SrBi2Cr2O7 (C2)

The starting structure is that of BaSb2Al2O7 (R32), with Al replaced by Cr, Sb replaced by Bi, and Ba replaced by Sr.

VASP relaxed the atoms and the lattice in PBE+U, with PBE PAW potentials (O, Cr_pv, Sr_sv, Bi), a 520 eV cutoff, Gaussian smearing of 0.05 eV, U = 3.7 eV on Cr d and 4×4×3 k-points along the computed cell's own vectors. r2SCAN was run once at that geometry, with no U, from the same starting spins. Its potential for Cr has the 3p shell in the core. The spins are collinear and spin–orbit coupling is left out, so no moment has an orbital part. An atom's moment is the part within a sphere round it, so the atoms' moments needn't add up to the cell's. In a test, such moments on V to Ni lay typically 0.2 to 0.4 μB from measured ordered moments. In a test, a search of spin orders like the one below ended with antiparallel spins for three in four known antiferromagnets, and with parallel ones for seven in eight ferromagnets.

Computing times, on virtual CPUs of a shared Intel Xeon server
Method | k-points | Work | Runs | Total CPU time
PBE+U (VASP) | 4×4×3 | 1 cell of 24 atoms, relaxed | 47 | 25 h
r2SCAN (VASP) | 4×4×3 | 1 cell of 24 atoms, fixed geometry | 1 | 72 min
A total includes any relaxation, mostly from another method's geometry, and further runs for band edges, spin states, other properties or references, whose cells and meshes can differ.

A machine-learned potential finds that the relaxed structure, once disturbed, distorts and gains about 136 meV per atom or more. The PBE+U formation energy is against the pure elements, each relaxed by the same method but with no U on Cr. It includes the fitted corrections of Wang et al. (2021) that the Materials Project uses: −0.687 eV for each O and −1.999 eV for each Cr. In a test on known compounds, such values lay typically 0.05 eV per atom from measured enthalpies, and over 0.18 in one case of ten. It doesn't show whether the crystal is stable against other compounds.

The crystal is monoclinic (C2). Its 24-atom cell in extended XYZ format, in Å:
24
Lattice="5.3921 0 0 -2.696 -1.2725 -6.2158 0 10.9911 -0.6756" pbc="T T T"
O 0.938 9.143 -2.101
O 3.492 7.142 -2.017
O 1.092 4.463 -2.825
O -1.9 8.073 -5.213
O 0.938 6.071 -5.128
O 4.597 0 0
O 1.092 -0.24 -3.729
O 3.634 3.648 -1.763
O 0.796 1.646 -1.679
O 3.789 9.958 -3.162
O 0.796 2.577 -4.875
O -1.758 0.575 -4.791
O 1.9 5.496 -0.338
O -1.604 5.256 -4.067
Cr 2.787 5.366 -2.156
Cr 2.787 9.848 -5.073
Cr 0.091 -0.129 -1.818
Cr 0.091 4.352 -4.735
Sr -0.159 7.607 -3.615
Sr 2.537 2.112 -3.277
Bi 2.951 6.081 -5.916
Bi 2.951 9.133 -1.313
Bi 0.255 0.586 -5.579
Bi 0.255 3.637 -0.975

Spin moments in μB, in the same order of atoms:
PBE+U: 0.01 −0.03 0.01 −0.03 0.01 0.00 0.01 −0.01 0.03 −0.01 0.03 −0.01 0.00 −0.01 2.90 2.90 −2.90 −2.90 0.00 0.00 0.00 0.00 0.00 0.00
r2SCAN: 0.00 −0.02 0.02 −0.02 0.00 0.00 0.02 0.00 0.02 −0.02 0.02 0.00 0.00 −0.02 2.80 2.80 −2.80 −2.80 0.00 0.00 0.01 0.01 0.00 0.00

Net spin moment of the 24-atom cell: PBE+U gives 0.00 μB, r2SCAN gives 0.00 μB
Formation energy: PBE+U gives −2.020 eV/atom
Volume: PBE+U gives 15.54 Å³ per atom

In PBE+U the state given has antiparallel spins that cancel, and a gap at the computed k-points. Its spins started with sizes of 4 μB on Cr. The cell was doubled to hold this order. The crystal was first relaxed from a start with parallel spins, and two other patterns of signs were then tried at that geometry. The lower lay 47 meV per atom of Cr below the first state, so it was relaxed in its turn and is the one given. The first had parallel spins, with a net moment of 12.00 μB for this cell. An order that wasn't tried may lie lower. The relaxation kept the symmetry of the atoms and their starting spins. Any distortions of under 0.02 Å were then averaged out. The crystal started in the space group R32 and ended in C2. That change may belong to this one state at 0 K, and need not be seen in a sample.